Relaxed structures: Cd2ZnSTe2

Biaxial strain was applied to Cd2ZnSTe2 in the (001) plane. Positive strain is tensile. Indices refer to the conventional cell of the ordered crystal (Imm2). The atoms and the rest of the lattice relaxed, so that the only stress is the imposed one.

Cd2ZnSTe2 (Imm2), -2% biaxial strain in the (001) plane, relaxed in LDA (GPAW):
{"group": "Imm2", "cell": {"a": 4.149, "b": 4.208, "c": 18.555}, "sites": [["Cd", "2a", 0, 0, 0.004], ["Cd", "2a", 0, 0, 0.3156], ["S", "2b", 0, 0.5, 0.2412], ["Te", "2b", 0, 0.5, 0.5994], ["Te", "2b", 0, 0.5, 0.911], ["Zn", "2a", 0, 0, 0.6789]]}

Cd2ZnSTe2 (Imm2), -1% biaxial strain in the (001) plane, relaxed in LDA (GPAW):
{"group": "Imm2", "cell": {"a": 4.191, "b": 4.251, "c": 18.315}, "sites": [["Cd", "2b", 0, 0.5, 0.004], ["Cd", "2b", 0, 0.5, 0.3153], ["S", "2a", 0, 0, 0.2411], ["Te", "2a", 0, 0, 0.5996], ["Te", "2a", 0, 0, 0.9109], ["Zn", "2b", 0, 0.5, 0.679]]}

Cd2ZnSTe2 (Imm2), +1% biaxial strain in the (001) plane, relaxed in LDA (GPAW):
{"group": "Imm2", "cell": {"a": 4.276, "b": 4.337, "c": 17.822}, "sites": [["Cd", "2a", 0, 0, 0.0041], ["Cd", "2a", 0, 0, 0.3147], ["S", "2b", 0, 0.5, 0.241], ["Te", "2b", 0, 0.5, 0.6002], ["Te", "2b", 0, 0.5, 0.9107], ["Zn", "2a", 0, 0, 0.6794]]}

Cd2ZnSTe2 (Imm2), +2% biaxial strain in the (001) plane, relaxed in LDA (GPAW):
{"group": "Imm2", "cell": {"a": 4.318, "b": 4.379, "c": 17.567}, "sites": [["Cd", "2a", 0, 0, 0.0041], ["Cd", "2a", 0, 0, 0.3143], ["S", "2b", 0, 0.5, 0.2409], ["Te", "2b", 0, 0.5, 0.6005], ["Te", "2b", 0, 0.5, 0.9106], ["Zn", "2a", 0, 0, 0.6796]]}

Cd2ZnSTe2 (Imm2), +2% biaxial strain in the (001) plane, other dimensions held, relaxed in LDA (GPAW):
{"group": "Imm2", "cell": {"a": 4.318, "b": 4.379, "c": 18.07}, "sites": [["Cd", "2a", 0, 0, 0.004], ["Cd", "2a", 0, 0, 0.3151], ["S", "2b", 0, 0.5, 0.2412], ["Te", "2b", 0, 0.5, 0.5998], ["Te", "2b", 0, 0.5, 0.9108], ["Zn", "2a", 0, 0, 0.679]]}
